Relaxed structures from a DFT study of Cd on Si's site in SiO2 (P3221)

They can include metastable forms and reference structures, such as a clean host or a free molecule. Learned potentials proposed many of the starting structures, and made any amorphous part.

A periodic cell (CdO108Si53, charge +2), relaxed in r2SCAN:
162
Lattice="7.3794 -4.2605 -10.8317 0 8.521 -10.8317 7.3794 4.2605 10.8317" pbc="T T T"
O 5.66 3.653 -16.842
Si 6.198 2.253 -16.239
O 7.668 2.451 -15.619
O 7.629 6.347 -14.9
Si 8.614 1.925 -14.418
Si 6.096 6.286 -14.358
Si 11.094 6.342 -14.318
O 7.948 0.603 -13.796
O 5.739 4.826 -13.815
O 10.498 4.969 -13.774
O 8.723 3.083 -13.289
O 6.103 7.402 -13.158
O 11.342 7.307 -13.063
Si 7.055 -0.019 -12.623
Si 4.779 4.215 -12.648
Si 9.618 4.241 -12.627
O 3.887 5.442 -12.092
O 6.124 1.107 -11.944
O 8.662 5.339 -11.912
O 8.232 7.881 -11.587
O 8.06 -0.612 -11.505
O 10.609 3.649 -11.499
O 3.234 7.91 -11.462
O 5.685 3.648 -11.442
O 13.249 7.959 -11.414
Si 3.812 6.52 -10.894
Si 8.613 -1.958 -10.842
Si 6.186 2.25 -10.804
Si 11.151 2.283 -10.841
Si 8.704 6.516 -10.811
O 7.689 2.444 -10.254
O 5.253 6.808 -10.22
O 10.172 6.761 -10.21
O 10.159 1.777 -9.662
O 2.85 5.905 -9.745
O 7.684 -2.375 -9.597
O 5.236 1.823 -9.572
O 12.65 6.069 -9.649
O 7.697 6.189 -9.586
Si 8.684 2.019 -9.058
Si 1.427 6.223 -9.088
Si 3.747 2.055 -9
Si 6.206 6.349 -9.002
Si 11.18 6.292 -9.027
Si 6.239 -2.181 -8.922
O 3.415 8.962 -8.739
O 1.85 8.722 -8.527
O 10.654 4.911 -8.383
O 8.201 9.203 -8.382
O 8.169 0.659 -8.346
O 5.676 5.016 -8.292
O 13.108 9.196 -8.318
O 0.871 4.994 -8.245
O 1.67 7.483 -7.954
O 3.765 3.239 -7.897
O 8.715 3.187 -7.939
O 11.21 7.431 -7.883
O 6.215 7.551 -7.865
O 6.347 -1.116 -7.703
Si 9.68 4.284 -7.262
Si 7.2 0.136 -7.173
Si 4.668 4.373 -7.189
Si 7.315 8.57 -7.22
Si 12.139 8.552 -7.19
O 11.146 1.062 -6.669
Cd 4.276 8.83 -6.712
O 6.216 1.285 -6.62
O 8.757 5.422 -6.586
O 13.606 5.429 -6.612
O 3.716 5.515 -6.567
O 11.187 9.699 -6.567
O 6.324 9.709 -6.537
O 10.58 3.588 -6.109
O 8.179 7.915 -6.054
O 3.178 -0.585 -6.01
O 0.718 3.691 -5.99
O 5.568 3.737 -5.994
O 8.146 -0.293 -5.906
Si 11.107 2.197 -5.511
O 2.95 7.883 -5.522
Si 3.694 -1.98 -5.397
Si 1.253 2.308 -5.368
Si 6.096 2.346 -5.408
Si 8.686 6.516 -5.402
Si 3.596 6.46 -5.234
O 12.535 2.409 -4.811
O 5.149 6.691 -4.753
O 10.134 6.76 -4.753
O 5.133 -1.737 -4.703
O 2.712 2.54 -4.728
O 7.558 2.539 -4.713
O 10.063 -1.366 -4.463
Si 8.534 -0.94 -4.518
O 10.05 1.666 -4.386
O 5.034 10.32 -4.398
O 5.149 1.74 -4.252
O 7.653 6.031 -4.265
O 10.067 10.269 -4.253
O 12.583 5.971 -4.249
O 2.703 5.729 -4.1
Si 8.652 1.994 -3.695
Si 3.701 2 -3.576
Si 13.534 1.981 -3.609
Si 6.191 6.234 -3.612
Si 11.13 6.209 -3.605
Si 8.645 10.503 -3.549
O 8.155 0.339 -3.274
O 3.154 0.619 -2.952
O 13.058 0.568 -2.986
O 5.698 4.831 -2.993
O 10.55 4.812 -3.021
O 8.104 9.101 -2.986
O 8.811 2.914 -2.397
O 3.834 3.075 -2.377
O 13.502 3.077 -2.42
O 11.22 7.319 -2.429
O 6.24 7.351 -2.439
O 8.719 11.589 -2.362
Si 7.2 -0.067 -1.83
Si 2.252 -0.005 -1.765
Si 9.688 4.182 -1.811
Si 4.758 4.267 -1.812
Si 7.196 8.478 -1.797
Si 12.25 0.009 -1.705
O 6.533 1.296 -1.353
O 8.718 5.307 -1.188
O 3.838 5.407 -1.155
O 1.306 1.119 -1.103
O 11.311 1.15 -1.068
O 6.31 9.656 -1.137
O 5.758 3.708 -0.661
O 8.163 7.84 -0.674
O 10.65 3.64 -0.643
Si 6.341 2.332 -0.105
Si 8.688 6.453 -0.037
Si 6.291 10.785 0.021
Si 11.21 2.305 0.059
O 7.751 2.536 0.624
O 2.732 2.579 0.57
O 10.147 6.705 0.601
O 5.235 6.813 0.616
O 7.769 10.989 0.638
O 12.63 2.617 0.748
O 5.268 1.721 0.957
O 7.686 5.972 1.134
O 10.198 1.816 1.222
Si 3.813 2.004 1.581
Si 8.735 2.075 1.82
Si 6.238 6.282 1.763
O 5.658 4.892 2.368
O 10.616 4.951 2.521
O 3.969 2.926 2.92
O 6.362 7.404 2.919
O 8.724 3.185 2.986
Si 4.767 4.233 3.525
Si 7.221 8.565 3.637
Si 9.653 4.331 3.654
O 8.696 5.456 4.291
O 5.722 3.697 4.719
Si 6.206 2.367 5.461
O 7.611 2.557 6.166
O 7.637 6.058 6.631

A periodic cell (CdO48Si23, charge +1, atomic moments summing to 0.8 μB), relaxed in r2SCAN:
72
Lattice="-4.9196 -8.521 0 -9.8392 0 0 0 0 -10.8317" pbc="T T T"
Si -13.429 -6.235 -10.809
Si -6.097 -1.975 -10.82
O -9.506 -1.941 -10.365
O -11.907 -5.998 -10.3
O -6.918 -5.919 -10.236
O -4.638 -1.699 -10.195
O -9.357 -6.561 -9.661
O -2.166 -2.509 -9.716
O -7.075 -2.54 -9.629
O -4.497 -6.641 -9.523
Si -10.879 -6.521 -9.172
Si -8.61 -2.527 -9.171
Si -3.608 -2.196 -9.054
Si -6.006 -6.394 -8.976
O -11.265 -8.064 -8.867
O -9.1 -3.879 -8.461
O -6.534 -7.781 -8.352
O -4.151 -3.547 -8.365
O -8.987 -1.411 -8.004
O -10.992 -5.567 -7.853
O -3.477 -1.064 -7.923
O -6.032 -5.251 -7.82
Si -7.453 -8.488 -7.224
Si -10.061 -4.392 -7.23
Si -5.128 -4.069 -7.199
Cd -7.531 -0.024 -7.246
O -10.956 -3.197 -6.627
O -6.046 -2.876 -6.591
O -8.418 -7.407 -6.531
O -13.833 -7.042 -6.539
O -9.107 -4.933 -6.057
O -1.6 -0.66 -6.098
O -4.191 -4.6 -5.959
Si -10.933 -2.055 -5.468
O -6.473 -0.427 -5.538
Si -8.56 -6.291 -5.382
Si -3.695 -5.976 -5.298
Si -5.998 -1.942 -5.248
O -9.418 -1.838 -4.924
O -12.021 -5.949 -4.782
O -7.126 -5.977 -4.711
O -4.481 -1.84 -4.739
O -9.588 -6.816 -4.254
O -4.625 -6.616 -4.161
O -2.03 -2.519 -4.225
O -7 -2.571 -4.144
Si -11.04 -6.545 -3.614
Si -6.125 -6.464 -3.55
Si -8.516 -2.287 -3.646
Si -3.486 -2.304 -3.558
O -6.566 -7.894 -2.973
O -9.096 -3.661 -3.045
O -11.635 -7.874 -2.943
O -4.063 -3.676 -2.929
O -8.564 -1.14 -2.502
O -10.918 -5.448 -2.436
O -6.033 -5.362 -2.382
O -3.466 -1.17 -2.406
Si -9.992 -4.273 -1.856
Si -7.483 -8.506 -1.794
Si -5.05 -4.237 -1.769
Si -7.646 -0.007 -1.802
O -8.378 -7.328 -1.155
O -10.993 -3.158 -1.244
O -13.492 -7.4 -1.098
O -5.988 -3.09 -1.149
O -8.975 -4.801 -0.705
O -6.711 -0.651 -0.654
O -4.122 -4.854 -0.603
O -1.619 -0.603 -0.637
Si -1.196 -2.046 -0.083
Si -8.38 -6.152 -0.048

A periodic cell (CdO48Si23, charge +1, atomic moments summing to 0.9 μB), relaxed in r2SCAN:
72
Lattice="-4.9196 -8.521 0 -9.8392 0 0 0 0 -10.8317" pbc="T T T"
Si -13.431 -6.235 -10.811
Si -6.099 -1.978 -10.815
O -9.506 -1.949 -10.367
O -11.907 -6.003 -10.301
O -6.913 -5.917 -10.236
O -4.638 -1.7 -10.195
O -9.351 -6.554 -9.659
O -2.166 -2.511 -9.717
O -7.078 -2.535 -9.623
O -4.494 -6.639 -9.521
Si -10.873 -6.51 -9.173
Si -8.615 -2.517 -9.159
Si -3.607 -2.197 -9.055
Si -6.004 -6.393 -8.975
O -11.254 -8.059 -8.87
O -9.108 -3.88 -8.466
O -6.534 -7.779 -8.352
O -4.15 -3.547 -8.364
O -8.982 -1.409 -7.991
O -3.477 -1.063 -7.924
O -10.993 -5.567 -7.85
O -6.03 -5.25 -7.819
Cd -7.533 -0.059 -7.268
Si -7.452 -8.488 -7.225
Si -10.06 -4.388 -7.23
Si -5.126 -4.068 -7.198
O -10.959 -3.197 -6.625
O -6.045 -2.875 -6.591
O -8.418 -7.406 -6.533
O -13.829 -7.036 -6.542
O -9.107 -4.934 -6.058
O -1.602 -0.659 -6.097
O -4.188 -4.598 -5.959
O -6.488 -0.428 -5.553
Si -10.934 -2.054 -5.467
Si -8.56 -6.292 -5.384
Si -3.695 -5.973 -5.294
Si -6.004 -1.939 -5.25
O -9.422 -1.838 -4.919
O -12.021 -5.947 -4.781
O -7.126 -5.978 -4.711
O -4.489 -1.833 -4.736
O -9.589 -6.818 -4.257
O -4.625 -6.617 -4.162
O -2.036 -2.518 -4.227
O -6.998 -2.575 -4.143
Si -11.039 -6.545 -3.614
Si -8.514 -2.289 -3.646
Si -3.49 -2.301 -3.558
Si -6.125 -6.465 -3.55
O -6.566 -7.894 -2.972
O -9.094 -3.662 -3.045
O -11.632 -7.877 -2.946
O -4.066 -3.675 -2.93
O -8.561 -1.144 -2.5
O -10.918 -5.45 -2.435
O -6.033 -5.363 -2.382
O -3.47 -1.168 -2.406
Si -9.992 -4.273 -1.857
Si -7.482 -8.507 -1.793
Si -5.052 -4.236 -1.769
Si -7.643 -0.009 -1.802
O -8.377 -7.329 -1.152
O -10.996 -3.16 -1.246
O -13.488 -7.402 -1.099
O -5.99 -3.09 -1.146
O -8.975 -4.802 -0.707
O -4.122 -4.853 -0.604
O -6.71 -0.65 -0.649
O -1.618 -0.605 -0.637
Si -1.194 -2.049 -0.083
Si -8.375 -6.149 -0.05

A periodic cell (CdO48Si23, charge +3, net moment 1 μB), relaxed in HSE06:
72
Lattice="-4.9196 -8.521 0 -9.8392 0 0 0 0 -10.8317" pbc="T T T"
Si -8.498 -6.397 -10.809
Si -10.991 -2.05 -10.757
O -11.969 -5.962 -10.302
O -9.51 -1.699 -10.178
O -4.559 -1.656 -10.193
O -7.071 -6.139 -10.136
O -7 -2.519 -9.88
O -9.529 -6.908 -9.654
O -4.562 -6.605 -9.739
O -2.115 -2.397 -9.504
Si -10.977 -6.444 -9.173
Si -8.403 -2.256 -9.177
Si -5.981 -6.487 -9.02
Si -3.609 -2.144 -8.987
O -11.482 -7.984 -8.57
O -12.892 -8.258 -8.318
O -6.366 -7.893 -8.313
O -8.929 -3.496 -8.332
O -4.195 -3.457 -8.281
O -10.818 -5.404 -7.952
O -8.068 -0.999 -7.953
O -5.925 -5.389 -7.838
O -3.57 -0.939 -7.844
Si -9.952 -4.19 -7.287
Si -7.351 -8.459 -7.206
Si -5.14 -4.158 -7.191
Cd -10.297 -8.347 -6.703
O -10.937 -3.086 -6.672
O -8.367 -7.312 -6.561
O -6.229 -3.113 -6.602
O -9.045 -4.803 -6.103
O -1.65 -0.614 -5.998
O -4.221 -4.601 -5.926
O -7.044 -0.765 -5.842
Si -8.609 -6.155 -5.391
Si -1.193 -2.056 -5.436
Si -6.38 -2.183 -5.306
O -4.885 -1.786 -4.752
O -9.658 -1.897 -4.651
O -9.851 -6.794 -4.556
O -7.284 -5.959 -4.553
O -12.166 -5.632 -4.451
Si -3.857 -5.225 -4.522
O -2.36 -2.601 -4.447
O -4.773 -6.449 -4.07
O -7.233 -2.783 -4.114
Si -3.74 -2.289 -3.732
Si -11.122 -6.505 -3.565
Si -8.676 -2.392 -3.478
Si -6.263 -6.507 -3.439
O -4.237 -3.927 -3.318
O -11.694 -7.947 -3.15
O -6.674 -7.98 -2.974
O -9.214 -3.752 -2.84
O -3.576 -1.32 -2.476
O -8.508 -1.242 -2.368
O -10.826 -5.657 -2.241
O -6.226 -5.416 -2.234
Si -7.577 -0.028 -1.873
Si -5.136 -4.315 -1.842
Si -2.653 -0.139 -1.808
Si -10.02 -4.404 -1.621
O -5.768 -2.947 -1.357
O -8.482 -7.504 -1.153
O -13.404 -7.39 -1.219
O -10.973 -3.304 -0.936
O -4.032 -4.846 -0.829
O -1.691 -0.751 -0.688
O -6.527 -0.536 -0.748
O -9.013 -4.969 -0.501
Si -13.427 -6.227 -0.116
Si -5.955 -1.899 -0.127

A periodic cell (CdO48Si23, charge +2), relaxed in HSE06:
72
Lattice="-4.9196 -8.521 0 -9.8392 0 0 0 0 -10.8317" pbc="T T T"
Si -8.524 -6.369 -10.824
Si -10.977 -2.039 -10.784
O -12.011 -5.894 -10.335
O -9.497 -1.75 -10.217
O -4.59 -1.721 -10.193
O -7.106 -6.128 -10.117
O -7.022 -2.655 -9.934
O -9.579 -6.85 -9.685
O -4.596 -6.491 -9.64
O -2.12 -2.444 -9.56
Si -11.047 -6.435 -9.203
Si -8.403 -2.302 -9.193
Si -6.036 -6.4 -8.954
Si -3.6 -2.184 -9.008
O -11.558 -7.98 -8.714
O -12.985 -8.326 -8.49
O -8.956 -3.57 -8.381
O -6.387 -7.802 -8.222
O -4.164 -3.472 -8.244
O -10.883 -5.418 -7.96
O -8.091 -1.085 -8.046
O -3.541 -0.94 -7.917
O -6.033 -5.259 -7.811
Si -9.968 -4.232 -7.308
Si -7.383 -8.466 -7.179
Si -5.173 -4.079 -7.139
Cd -10.387 -8.46 -6.945
O -10.92 -3.099 -6.682
O -6.147 -2.945 -6.553
O -8.452 -7.382 -6.539
O -9.083 -4.872 -6.123
O -1.69 -0.662 -5.987
O -4.257 -4.631 -5.91
O -6.814 -0.557 -5.574
Si -8.634 -6.209 -5.384
Si -10.981 -2.08 -5.436
Si -6.279 -1.991 -5.223
O -7.229 -6.018 -4.663
O -9.576 -1.878 -4.717
O -4.726 -1.844 -4.684
O -12.149 -5.692 -4.512
Si -3.836 -5.264 -4.529
O -9.771 -6.764 -4.394
O -2.221 -2.659 -4.365
O -7.146 -2.736 -4.09
O -4.747 -6.481 -4.039
Si -3.619 -2.345 -3.676
Si -11.121 -6.502 -3.542
Si -6.267 -6.518 -3.481
Si -8.608 -2.362 -3.52
O -4.16 -3.989 -3.299
O -6.686 -7.973 -2.967
O -11.706 -7.884 -3.002
O -9.175 -3.726 -2.894
O -3.472 -1.394 -2.396
O -8.538 -1.22 -2.383
O -10.897 -5.558 -2.264
O -6.271 -5.393 -2.305
Si -5.156 -4.326 -1.887
Si -2.632 -0.134 -1.778
Si -7.624 -0.03 -1.804
Si -10.011 -4.354 -1.682
O -5.758 -2.94 -1.415
O -8.491 -7.509 -1.141
O -13.489 -7.45 -1.093
O -10.965 -3.241 -1.018
O -4.113 -4.877 -0.83
O -6.581 -0.586 -0.695
O -9.007 -4.952 -0.572
O -1.659 -0.684 -0.633
Si -3.65 -6.219 -0.067
Si -5.985 -1.962 -0.135

A periodic cell (CdO48Si23, charge +1, net moment 1 μB), relaxed in HSE06:
72
Lattice="-4.9196 -8.521 0 -9.8392 0 0 0 0 -10.8317" pbc="T T T"
Si -13.406 -6.238 -10.779
Si -10.942 -2.053 -10.761
O -11.92 -5.784 -10.367
O -4.559 -1.814 -10.273
O -6.883 -5.962 -10.244
O -9.462 -1.83 -10.17
O -9.386 -6.475 -9.804
O -6.998 -2.659 -9.809
O -2.112 -2.459 -9.578
O -4.485 -6.495 -9.479
Si -10.906 -6.443 -9.293
Si -8.444 -2.487 -9.139
O -11.387 -7.913 -8.997
Si -3.599 -2.182 -9.034
Si -5.995 -6.332 -8.942
O -8.98 -3.839 -8.471
O -6.57 -7.677 -8.268
O -4.127 -3.484 -8.256
O -3.589 -0.942 -8.011
O -8.835 -0.246 -7.964
O -10.908 -5.516 -7.921
O -6.021 -5.192 -7.783
O -8.345 -1.463 -7.786
Si -9.988 -4.341 -7.299
Si -7.548 -8.431 -7.242
Si -5.134 -4.021 -7.127
Cd -11.441 -8.159 -7.041
O -10.877 -3.121 -6.727
O -8.593 -7.42 -6.529
O -6.066 -2.846 -6.535
O -9.116 -4.901 -6.063
O -1.753 -0.666 -6.12
O -4.222 -4.572 -5.885
Si -10.992 -2.039 -5.534
Si -8.666 -6.281 -5.387
O -6.796 -0.512 -5.307
Si -6.217 -1.965 -5.162
O -9.581 -1.742 -4.837
O -7.22 -6.106 -4.712
O -4.712 -1.855 -4.554
O -12.104 -5.688 -4.504
Si -3.789 -5.243 -4.523
O -2.19 -2.629 -4.411
O -9.734 -6.77 -4.287
O -4.701 -6.489 -4.111
O -7.18 -2.752 -4.128
Si -6.222 -6.563 -3.552
Si -3.548 -2.353 -3.626
Si -8.644 -2.276 -3.631
Si -11.092 -6.479 -3.483
O -4.083 -4.008 -3.239
O -9.333 -3.613 -3.076
O -6.575 -8.024 -2.994
O -11.733 -7.81 -2.903
O -8.568 -1.168 -2.454
O -6.216 -5.436 -2.383
O -3.37 -1.402 -2.349
O -10.866 -5.513 -2.228
Si -5.133 -4.39 -1.851
Si -9.947 -4.285 -1.766
Si -2.522 -0.122 -1.768
Si -7.647 -0.041 -1.76
O -5.815 -3.049 -1.365
O -8.323 -7.439 -1.163
O -10.897 -3.239 -1.006
O -13.472 -7.508 -0.941
O -4.135 -4.962 -0.774
O -8.732 -4.813 -0.85
O -6.595 -0.701 -0.74
O -1.561 -0.675 -0.615
Si -8.319 -6.189 -0.114
Si -6.003 -2.031 -0.101

A periodic cell (CdO48Si23, net moment 2 μB), relaxed in HSE06:
72
Lattice="-4.9196 -8.521 0 -9.8392 0 0 0 0 -10.8317" pbc="T T T"
Si -3.604 -6.226 -10.821
O -11.961 -6.018 -10.221
O -4.707 -1.758 -10.157
O -7.069 -5.977 -10.103
O -9.532 -1.866 -10.139
O -9.52 -6.846 -9.752
O -2.212 -2.516 -9.773
O -7.13 -2.666 -9.727
O -4.595 -6.645 -9.622
Si -10.963 -6.596 -9.1
Si -3.618 -2.215 -9.063
Si -8.593 -2.608 -9.035
Si -6.026 -6.361 -8.934
O -9.204 -4.078 -8.67
O -11.488 -8.095 -8.591
O -4.066 -3.556 -8.3
O -6.449 -7.757 -8.247
O -3.457 -1.03 -7.988
O -10.931 -5.69 -7.783
O -6.006 -5.192 -7.817
O -8.627 -1.914 -7.624
Si -9.989 -4.461 -7.299
Cd -13.402 -8.515 -7.241
Si -2.508 0.001 -7.218
Si -5.072 -4.055 -7.147
O -13.552 -6.607 -6.836
O -6.002 -2.814 -6.656
O -10.916 -3.317 -6.632
O -8.378 -7.488 -6.454
O -1.533 -0.762 -6.185
O -8.985 -4.961 -6.144
O -4.293 -4.451 -5.778
O -6.573 -0.426 -5.826
Si -10.937 -2.159 -5.507
Si -8.537 -6.302 -5.381
Si -3.676 -5.921 -5.418
Si -6.028 -1.925 -5.327
O -9.506 -1.876 -4.821
O -7.129 -6 -4.675
O -12.05 -5.862 -4.73
O -4.581 -1.694 -4.684
O -9.623 -6.756 -4.282
O -4.613 -6.661 -4.312
O -2.131 -2.557 -4.335
O -7.033 -2.484 -4.205
Si -11.062 -6.476 -3.619
Si -6.039 -6.491 -3.598
Si -8.523 -2.288 -3.614
Si -3.531 -2.27 -3.601
O -11.603 -7.863 -2.98
O -6.471 -7.91 -2.975
O -9.01 -3.675 -2.969
O -4.07 -3.636 -2.949
O -8.511 -1.131 -2.487
O -10.911 -5.416 -2.416
O -5.958 -5.395 -2.419
O -3.385 -1.166 -2.434
Si -12.508 -8.517 -1.806
Si -9.951 -4.284 -1.807
Si -5.028 -4.239 -1.805
Si -2.472 -0.002 -1.805
O -8.317 -7.371 -1.17
O -10.879 -3.126 -1.194
O -5.982 -3.096 -1.208
O -13.423 -7.379 -1.122
O -9.007 -4.904 -0.661
O -4.1 -4.841 -0.632
O -6.68 -0.656 -0.639
O -1.544 -0.608 -0.637
Si -8.469 -6.268 -0.004
Si -10.959 -2.03 -0.016
Si -6.141 -2.042 -0.001

A periodic cell (CdO48Si23, charge -2), relaxed in HSE06:
72
Lattice="-4.9196 -8.521 0 -9.8392 0 0 0 0 -10.8317" pbc="T T T"
Si -13.396 -6.231 -10.794
Si -8.441 -6.235 -10.828
Si -6.187 -2.014 -10.743
O -11.896 -5.991 -10.282
O -9.545 -1.933 -10.259
O -4.712 -1.75 -10.152
O -7.011 -5.939 -10.142
O -2.241 -2.546 -9.799
O -9.436 -6.773 -9.712
O -4.557 -6.559 -9.577
O -7.175 -2.579 -9.61
Si -10.96 -6.744 -9.15
Si -3.63 -2.206 -9.056
Si -8.686 -2.504 -8.989
O -11.454 -8.193 -8.884
Si -6.005 -6.327 -8.917
O -9.228 -4.014 -8.645
O -6.487 -7.721 -8.278
O -4.096 -3.522 -8.269
O -3.417 -1.014 -8.012
O -10.947 -5.752 -7.839
O -6.046 -5.139 -7.82
O -8.922 -1.683 -7.691
Si -10.04 -4.52 -7.338
Cd -7.789 -0.001 -7.218
Si -2.464 -0.005 -7.218
Si -5.118 -4.012 -7.108
O -4.039 -6.878 -6.711
O -10.968 -3.397 -6.621
O -6.027 -2.788 -6.597
O -8.326 -7.511 -6.42
O -9.005 -5.002 -6.186
O -1.567 -0.817 -6.165
O -4.284 -4.515 -5.814
O -6.516 -0.333 -5.566
Si -10.921 -2.209 -5.524
Si -8.535 -6.31 -5.386
Si -3.762 -6.024 -5.442
Si -6.033 -1.785 -5.294
O -9.475 -1.979 -4.862
O -12.08 -5.956 -4.845
O -7.143 -5.967 -4.651
O -4.508 -1.764 -4.735
O -9.614 -6.754 -4.282
O -2.086 -2.596 -4.297
O -6.969 -2.526 -4.157
O -4.607 -6.552 -4.145
Si -11.094 -6.497 -3.699
Si -8.47 -2.285 -3.646
Si -3.516 -2.294 -3.613
Si -6.073 -6.434 -3.542
O -6.495 -7.876 -2.961
O -11.598 -7.785 -2.883
O -8.957 -3.643 -2.93
O -4.12 -3.602 -2.895
O -10.934 -5.341 -2.57
O -8.552 -1.068 -2.574
O -3.388 -1.156 -2.464
O -6.041 -5.355 -2.346
Si -9.97 -4.282 -1.859
Si -12.543 -8.513 -1.808
Si -7.414 -8.518 -1.808
Si -5.056 -4.23 -1.745
O -10.944 -3.151 -1.252
O -8.314 -7.362 -1.157
O -13.473 -7.43 -1.054
O -6.014 -3.157 -1.05
O -9.047 -4.923 -0.706
O -4.057 -4.868 -0.659
O -6.701 -0.725 -0.72
O -1.58 -0.634 -0.649
Si -10.996 -2.071 -0.058

A periodic cell (CdO48Si23, charge -1, net moment 1 μB), relaxed in HSE06:
72
Lattice="-4.9196 -8.521 0 -9.8392 0 0 0 0 -10.8317" pbc="T T T"
Si -3.642 -6.273 -10.814
Si -6.156 -2.03 -10.767
O -9.508 -2.037 -10.377
O -11.981 -6.129 -10.224
O -7.07 -5.911 -10.115
O -4.699 -1.747 -10.14
O -2.213 -2.551 -9.797
O -9.489 -6.78 -9.722
O -4.637 -6.624 -9.616
O -7.142 -2.581 -9.621
Si -10.949 -6.61 -9.093
Si -8.676 -2.521 -9.066
Si -3.607 -2.229 -9.056
Si -6.053 -6.333 -8.913
O -11.48 -8.121 -8.664
O -9.175 -4.02 -8.62
O -6.528 -7.724 -8.269
O -4.077 -3.561 -8.296
O -3.425 -1.053 -7.983
O -10.937 -5.675 -7.795
O -6.041 -5.153 -7.812
O -9.01 -1.622 -7.841
Si -9.992 -4.451 -7.292
Si -2.5 -0.004 -7.205
Si -5.1 -4.024 -7.124
Cd -8.064 -0.125 -6.902
O -3.92 -6.766 -6.794
O -10.932 -3.33 -6.606
O -6.009 -2.787 -6.635
O -8.388 -7.499 -6.448
O -8.998 -4.976 -6.137
O -1.569 -0.761 -6.133
O -4.281 -4.48 -5.799
O -6.418 -0.331 -5.663
Si -3.734 -5.979 -5.455
Si -10.913 -2.154 -5.497
Si -8.54 -6.317 -5.377
Si -5.984 -1.801 -5.327
O -9.439 -1.898 -4.881
O -12.068 -5.955 -4.826
O -7.131 -5.998 -4.673
O -4.477 -1.781 -4.738
O -9.606 -6.766 -4.266
O -2.043 -2.567 -4.264
O -4.607 -6.605 -4.221
O -6.964 -2.501 -4.202
Si -11.087 -6.52 -3.684
Si -8.458 -2.295 -3.653
Si -6.053 -6.451 -3.569
Si -3.487 -2.285 -3.6
O -8.993 -3.66 -2.983
O -6.483 -7.869 -2.944
O -11.592 -7.836 -2.904
O -4.057 -3.615 -2.894
O -10.947 -5.388 -2.537
O -8.509 -1.127 -2.53
O -3.397 -1.141 -2.457
O -5.997 -5.349 -2.392
Si -9.994 -4.286 -1.885
Si -7.41 -8.514 -1.8
Si -5.026 -4.228 -1.77
Si -7.606 -0.013 -1.798
O -11.001 -3.171 -1.299
O -13.488 -7.438 -1.1
O -8.323 -7.372 -1.135
O -5.985 -3.123 -1.111
O -9.079 -4.915 -0.71
O -1.569 -0.64 -0.651
O -4.071 -4.874 -0.639
O -6.703 -0.677 -0.63
Si -10.999 -2.095 -0.099
Si -8.469 -6.226 -0.007

A periodic cell (CdO48Si23, charge +4), relaxed in HSE06:
72
Lattice="-4.9196 -8.521 0 -9.8392 0 0 0 0 -10.8317" pbc="T T T"
Si -8.491 -6.301 -10.714
O -9.649 -2.16 -10.448
O -12.023 -5.996 -10.187
O -7.155 -2.851 -10.152
O -7.116 -5.884 -10.023
Si -8.656 -3.315 -9.989
O -4.82 -1.621 -10.008
O -4.631 -6.702 -9.838
O -9.581 -6.819 -9.655
O -2.305 -2.39 -9.6
Si -11.042 -6.509 -9.056
Si -5.984 -6.497 -9.028
Si -3.743 -2.143 -8.936
O -9.018 -3.898 -8.569
O -6.53 -7.93 -8.532
O -11.404 -8.042 -8.407
O -4.232 -3.507 -8.261
O -12.745 -8.264 -7.788
O -10.927 -5.531 -7.778
O -3.603 -0.977 -7.757
O -5.769 -5.574 -7.725
Si -7.339 -8.463 -7.278
Si -9.974 -4.285 -7.32
O -7.794 -0.931 -7.322
Si -5.065 -4.265 -7.129
O -10.859 -3.069 -6.771
O -8.26 -7.278 -6.561
Cd -10.196 -8.294 -6.46
O -6.234 -3.299 -6.539
O -1.486 -0.564 -6.153
O -9.009 -4.774 -6.12
O -7.1 -0.846 -5.973
O -4.054 -4.589 -5.902
Si -11.006 -2.024 -5.551
Si -8.508 -6.105 -5.415
Si -6.416 -2.278 -5.343
O -4.964 -1.718 -4.811
O -9.681 -1.912 -4.68
O -9.766 -6.787 -4.581
O -7.205 -5.855 -4.561
O -2.416 -2.465 -4.606
Si -3.722 -5.144 -4.457
O -12.034 -5.531 -4.249
O -7.272 -2.75 -4.109
O -4.677 -6.345 -4.022
Si -3.752 -2.161 -3.805
Si -10.984 -6.518 -3.501
Si -8.704 -2.312 -3.484
Si -6.183 -6.376 -3.43
O -4.154 -3.807 -3.317
O -11.568 -7.959 -3.117
O -6.61 -7.837 -2.95
O -9.216 -3.636 -2.733
O -3.595 -1.097 -2.623
O -8.546 -1.116 -2.438
O -6.175 -5.262 -2.244
O -10.528 -5.781 -2.137
Si -12.495 -8.491 -1.877
Si -2.643 -0.005 -1.85
Si -5.05 -4.197 -1.838
Si -10.105 -4.331 -1.627
O -5.627 -2.78 -1.435
O -13.344 -7.243 -1.323
O -8.383 -7.317 -1.114
O -11.303 -3.421 -1.085
O -4.029 -4.771 -0.762
O -1.761 -0.777 -0.764
O -6.683 -0.541 -0.655
O -9.042 -4.669 -0.287
Si -3.599 -6.196 -0.115
Si -1.375 -2.151 -0.051
Si -6.079 -1.927 -0.122
